Relaxed structures: InGaAl2O6

In InGaAl2O6, one Ga atom in 4 was replaced by Zn or Cd. All runs used one cell of 40 atoms, in which the atoms and the lattice relaxed.

Zn substituting for Ga in InGaAl2O6 (R3), 1 in 4, spin-polarized, relaxed in PBEsol (VASP):
{"group": "R3", "cell": {"a": 10.055, "c": 13.342}, "sites": [["Al", "3a", 0, 0, 0.3484], ["Al", "3a", 0, 0, 0.851], ["Al", "9b", 0.0007, 0.5008, 0.8529], ["Al", "9b", 0.0007, 0.5008, 0.3476], ["Ga", "9b", 0.0002, 0.4999, 0.6422], ["In", "3a", 0, 0, 0.1304], ["In", "9b", 0.0003, 0.501, 0.1309], ["O", "9b", 0.0044, 0.3202, 0.5903], ["O", "9b", 0.0068, 0.8143, 0.5889], ["O", "9b", 0.009, 0.202, 0.0857], ["O", "9b", 0.0096, 0.703, 0.0852], ["O", "9b", 0.0113, 0.8513, 0.2563], ["O", "9b", 0.0278, 0.16, 0.755], ["O", "9b", 0.1702, 0.1531, 0.9232], ["O", "9b", 0.176, 0.0353, 0.4194], ["Zn", "3a", 0, 0, 0.6374]]}

Cd substituting for Ga in InGaAl2O6 (R3), 1 in 4, spin-polarized, relaxed in PBEsol (VASP):
{"group": "R3", "cell": {"a": 10.122, "c": 13.342}, "sites": [["Al", "3a", 0, 0, 0.3496], ["Al", "3a", 0, 0, 0.8507], ["Al", "9b", 0.0046, 0.5031, 0.8522], ["Al", "9b", 0.1678, 0.831, 0.6816], ["Cd", "3a", 0, 0, 0.6255], ["Ga", "9b", 0.0004, 0.5002, 0.6419], ["In", "3a", 0, 0, 0.1306], ["In", "9b", 0.1663, 0.831, 0.463], ["O", "9b", 0.0033, 0.3191, 0.5914], ["O", "9b", 0.0083, 0.7994, 0.5874], ["O", "9b", 0.0093, 0.8519, 0.2568], ["O", "9b", 0.0099, 0.2014, 0.0861], ["O", "9b", 0.0107, 0.7045, 0.0845], ["O", "9b", 0.0313, 0.1647, 0.7572], ["O", "9b", 0.1671, 0.151, 0.924], ["O", "9b", 0.1751, 0.0342, 0.4218]]}
